Relaxed structures: In5GaSb6

In In5GaSb6, one Sb atom in 18 (site 4 of 6) was replaced by As, Te or Bi. All runs used one cell of 36 atoms, in which the atoms and the lattice relaxed.

In5GaSb6 (Cm), relaxed in r2SCAN (VASP):
{"group": "Cm", "cell": {"a": 15.216, "b": 4.583, "c": 13.009, "beta": 115.15}, "sites": [["Ga", "2a", 0.4989, 0.5, 0.4997], ["In", "2a", 0.0008, 0, 0.9994], ["In", "2a", 0.1649, 0.5, 0.8278], ["In", "2a", 0.166, 0.5, 0.3373], ["In", "2a", 0.3335, 0, 0.662], ["In", "2a", 0.335, 0, 0.1717], ["Sb", "2a", 0.0012, 0.5, 0.1264], ["Sb", "2a", 0.1582, 0, 0.461], ["Sb", "2a", 0.1688, 0, 0.9586], ["Sb", "2a", 0.3349, 0.5, 0.7899], ["Sb", "2a", 0.3387, 0.5, 0.303], ["Sb", "2a", 0.4991, 0, 0.6133]]}

In5GaSb6 (Cm), relaxed in PBEsol (VASP):
{"group": "Cm", "cell": {"a": 15.133, "b": 4.558, "c": 12.921, "beta": 115.14}, "sites": [["Ga", "2a", 0.4989, 0.5, 0.4999], ["In", "2a", 0.0009, 0, 0.9994], ["In", "2a", 0.1648, 0.5, 0.8276], ["In", "2a", 0.1662, 0.5, 0.3374], ["In", "2a", 0.3336, 0, 0.662], ["In", "2a", 0.3349, 0, 0.1716], ["Sb", "2a", 0.0012, 0.5, 0.1265], ["Sb", "2a", 0.1583, 0, 0.4611], ["Sb", "2a", 0.1688, 0, 0.9585], ["Sb", "2a", 0.3349, 0.5, 0.7899], ["Sb", "2a", 0.3386, 0.5, 0.3029], ["Sb", "2a", 0.499, 0, 0.6133]]}

As substituting for Sb (site 4 of 6) in In5GaSb6 (Cm), 1 in 18, relaxed in r2SCAN (VASP):
36
Lattice="-7.5681 -6.863 -0.0034 -7.5681 6.863 -0.0034 5.4989 0 -11.7086" pbc="T T T"
Sb -4.821 -2.267 -11.243
Sb 2.675 0 -11.24
Sb -4.821 2.267 -11.243
In -5.489 -4.563 -9.709
In -5.519 0 -9.701
In -5.489 4.563 -9.709
Sb -0.718 -2.282 -9.28
Sb -8.312 0 -9.26
Sb -0.718 2.282 -9.28
In -1.403 -4.57 -7.759
In -1.386 0 -7.761
In -1.403 4.57 -7.759
Sb -4.18 -4.57 -7.18
Sb -4.179 0 -7.181
Sb -4.18 4.57 -7.18
Ga -12.342 0 -5.852
Ga -4.81 -2.289 -5.848
Ga -4.81 2.289 -5.848
Sb -7.438 -2.281 -5.373
Sb 0.156 0 -5.39
Sb -7.438 2.281 -5.373
In -0.673 -2.276 -3.943
In -0.673 2.276 -3.943
In -8.158 0 -3.845
Sb -3.492 -2.27 -3.527
Sb -10.993 0 -3.535
Sb -3.492 2.27 -3.527
In -4.132 -4.581 -2.014
In -4.267 0 -1.991
In -4.132 4.581 -2.014
Sb -6.9 -4.549 -1.473
As -6.894 0 -1.485
Sb -6.9 4.549 -1.473
In -7.543 -2.175 -0.07
In -7.543 2.175 -0.07
In -0.043 0 -0.008

As substituting for Sb (site 4 of 6) in In5GaSb6 (Cm), 1 in 18, relaxed in PBEsol (VASP):
36
Lattice="-7.5398 -6.8118 -0.0011 -7.5398 6.8118 -0.0011 5.4818 0 -11.6658" pbc="T T T"
Sb -4.798 -2.252 -11.201
Sb 2.669 0 -11.201
Sb -4.798 2.252 -11.201
In -5.465 -4.529 -9.666
In -5.495 0 -9.661
In -5.465 4.529 -9.666
Sb -0.709 -2.267 -9.246
Sb -8.275 0 -9.227
Sb -0.709 2.267 -9.246
In -1.397 -4.537 -7.725
In -1.381 0 -7.731
In -1.397 4.537 -7.725
Sb -4.16 -4.535 -7.153
Sb -4.16 0 -7.157
Sb -4.16 4.535 -7.153
Ga -4.793 -2.27 -5.825
Ga -12.297 0 -5.825
Ga -4.793 2.27 -5.825
Sb -7.41 -2.263 -5.352
Sb 0.156 0 -5.374
Sb -7.41 2.263 -5.352
In -0.674 -2.258 -3.926
In -0.674 2.258 -3.926
In -8.128 0 -3.823
Sb -3.476 -2.252 -3.514
Sb -10.947 0 -3.521
Sb -3.476 2.252 -3.514
In -4.116 -4.547 -2.002
In -4.25 0 -1.98
In -4.116 4.547 -2.002
Sb -6.871 -4.516 -1.469
As -6.866 0 -1.477
Sb -6.871 4.516 -1.469
In -7.516 -2.161 -0.063
In -7.516 2.161 -0.063
In -0.045 0 -0.006

Te substituting for Sb (site 4 of 6) in In5GaSb6 (Cm), 1 in 18, relaxed in r2SCAN (VASP):
36
Lattice="-7.6031 -6.9352 0.0036 -7.6031 6.9352 0.0036 5.5351 0 -11.7883" pbc="T T T"
In 5.519 0 -11.786
In -2.101 -2.401 -11.723
In -2.101 2.401 -11.723
Sb -4.883 -2.293 -11.288
Sb 2.731 0 -11.271
Sb -4.883 2.293 -11.288
In -5.504 -4.611 -9.754
In -5.504 4.611 -9.754
In -5.53 0 -9.734
Sb -0.7 -2.304 -9.284
Sb -8.334 0 -9.299
Sb -0.7 2.304 -9.284
In -1.407 -4.627 -7.811
In -1.41 0 -7.798
In -1.407 4.627 -7.811
Sb -4.193 -4.623 -7.215
Sb -4.198 0 -7.21
Sb -4.193 4.623 -7.215
Ga -4.813 -2.313 -5.912
Ga -12.415 0 -5.907
Ga -4.813 2.313 -5.912
Sb -7.452 -2.334 -5.425
Sb 0.149 0 -5.427
Sb -7.452 2.334 -5.425
In -8.304 0 -4.083
In -0.671 -2.299 -3.99
In -0.671 2.299 -3.99
Sb -3.494 -2.326 -3.571
Sb -11.097 0 -3.552
Sb -3.494 2.326 -3.571
In -4.138 -4.624 -2.028
In -4.038 0 -2.043
In -4.138 4.624 -2.028
Sb -6.924 -4.634 -1.5
Te -6.93 0 -1.478
Sb -6.924 4.634 -1.5

Te substituting for Sb (site 4 of 6) in In5GaSb6 (Cm), 1 in 18, relaxed in PBEsol (VASP):
36
Lattice="-7.5721 -6.8861 0.0021 -7.5721 6.8861 0.0021 5.5103 0 -11.7218" pbc="T T T"
In -2.095 -2.379 -11.66
In 5.491 0 -11.72
In -2.095 2.379 -11.66
Sb -4.865 -2.275 -11.229
Sb 2.718 0 -11.208
Sb -4.865 2.275 -11.229
In -5.482 -4.576 -9.7
In -5.515 0 -9.679
In -5.482 4.576 -9.7
Sb -8.304 0 -9.251
Sb -0.695 -2.289 -9.235
Sb -0.695 2.289 -9.235
In -1.405 -4.594 -7.768
In -1.402 0 -7.755
In -1.405 4.594 -7.768
Sb -4.174 -4.59 -7.176
Sb -4.176 0 -7.175
Sb -4.174 4.59 -7.176
Ga -4.801 -2.294 -5.878
Ga -12.365 0 -5.868
Ga -4.801 2.294 -5.878
Sb -7.426 -2.319 -5.398
Sb 0.15 0 -5.399
Sb -7.426 2.319 -5.398
In -8.268 0 -4.054
In -0.671 -2.281 -3.967
In -0.671 2.281 -3.967
Sb -3.477 -2.309 -3.554
Sb -3.477 2.309 -3.554
Sb -11.046 0 -3.531
In -4.125 -4.589 -2.016
In -4.03 0 -2.029
In -4.125 4.589 -2.016
Sb -6.896 -4.601 -1.495
Te -6.9 0 -1.473
Sb -6.896 4.601 -1.495

Bi substituting for Sb (site 4 of 6) in In5GaSb6 (Cm), 1 in 18, relaxed in r2SCAN (VASP):
36
Lattice="-7.625 -6.8828 0.0009 -7.625 6.8828 0.0009 5.5469 0 -11.795" pbc="T T T"
In -2.112 -2.337 -11.757
In 5.541 0 -11.783
In -2.112 2.337 -11.757
Sb -4.896 -2.299 -11.299
Sb 2.758 0 -11.299
Sb -4.896 2.299 -11.299
In -5.557 -4.592 -9.759
In -5.55 0 -9.759
In -5.557 4.592 -9.759
Sb -0.729 -2.295 -9.303
Sb -8.348 0 -9.31
Sb -0.729 2.295 -9.303
In -1.413 -4.589 -7.806
In -1.422 0 -7.804
In -1.413 4.589 -7.806
Sb -4.208 -4.591 -7.235
Sb -4.21 0 -7.233
Sb -4.208 4.591 -7.235
Ga -4.832 -2.296 -5.897
Ga 2.775 0 -5.899
Ga -4.832 2.296 -5.897
Sb -7.473 -2.296 -5.445
Sb 0.138 0 -5.439
Sb -7.473 2.296 -5.445
In -8.278 -4.583 -3.982
In -8.314 0 -4.02
In -8.278 4.583 -3.982
Sb -3.471 -2.302 -3.581
Sb -11.125 0 -3.579
Sb -3.471 2.302 -3.581
In -4.156 -4.587 -2.026
In -4.101 0 -2.035
In -4.156 4.587 -2.026
Sb -6.939 -4.596 -1.493
Bi -6.939 0 -1.489
Sb -6.939 4.596 -1.493

Bi substituting for Sb (site 4 of 6) in In5GaSb6 (Cm), 1 in 18, relaxed in PBEsol (VASP):
36
Lattice="-7.582 -6.8434 -0.0002 -7.582 6.8434 -0.0002 5.5139 0 -11.7387" pbc="T T T"
In -2.102 -2.324 -11.701
In 5.509 0 -11.725
In -2.102 2.324 -11.701
Sb -4.871 -2.287 -11.247
Sb 2.74 0 -11.245
Sb -4.871 2.287 -11.247
In -5.525 -4.566 -9.713
In -5.516 0 -9.715
In -5.525 4.566 -9.713
Sb -0.725 -2.282 -9.261
Sb -8.3 0 -9.269
Sb -0.725 2.282 -9.261
In -1.408 -4.564 -7.77
In -1.416 0 -7.769
In -1.408 4.564 -7.77
Sb -4.187 -4.565 -7.202
Sb -4.188 0 -7.202
Sb -4.187 4.565 -7.202
Ga -4.807 -2.281 -5.872
Ga 2.759 0 -5.87
Ga -4.807 2.281 -5.872
Sb -7.436 -2.282 -5.421
Sb 0.133 0 -5.414
Sb -7.436 2.282 -5.421
In -8.233 -4.556 -3.964
In -8.268 0 -3.998
In -8.233 4.556 -3.964
Sb -3.453 -2.29 -3.566
Sb -11.064 0 -3.561
Sb -3.453 2.29 -3.566
In -4.131 -4.56 -2.014
In -4.068 0 -2.027
In -4.131 4.56 -2.014
Sb -6.9 -4.57 -1.488
Bi -6.894 0 -1.482
Sb -6.9 4.57 -1.488
